Relaxed structures: La6ZnInC2

In La6ZnInC2, every In atom was replaced by Al or Sn. Each began in the structure of La6ZnInC2, and the atoms and the lattice relaxed within its symmetry.

La6ZnAlC2 (P4/mmm), held on the lattice of La6ZnInC2, relaxed in PBEsol (Quantum ESPRESSO):
{"group": "P4/mmm", "cell": {"a": 5.146, "c": 10.252}, "sites": [["Al", "1b", 0, 0, 0.5], ["C", "2h", 0.5, 0.5, 0.2495], ["La", "1c", 0.5, 0.5, 0], ["La", "1d", 0.5, 0.5, 0.5], ["La", "4i", 0, 0.5, 0.2506], ["Zn", "1a", 0, 0, 0]]}
